Relaxed structures: Cd2AsI

In Cd2AsI, every Cd atom was replaced by Mg or Hg. Each began in the structure of Cd2AsI, and the atoms and the lattice relaxed within its symmetry.

Cd2AsI (R3m), relaxed in PBEsol (VASP):
{"group": "R3m", "cell": {"a": 4.48, "c": 22.546}, "sites": [["As", "3a", 0, 0, 0.6156], ["Cd", "3a", 0, 0, 0.2785], ["Cd", "3a", 0, 0, 0.728], ["I", "3a", 0, 0, 0.128]]}

Hg2AsI (R3m), held on the lattice of Cd2AsI, relaxed in PBEsol (VASP):
{"group": "R3m", "cell": {"a": 4.48, "c": 22.538}, "sites": [["As", "3a", 0, 0, 0.3847], ["Hg", "3a", 0, 0, 0.2727], ["Hg", "3a", 0, 0, 0.7225], ["I", "3a", 0, 0, 0.87]]}
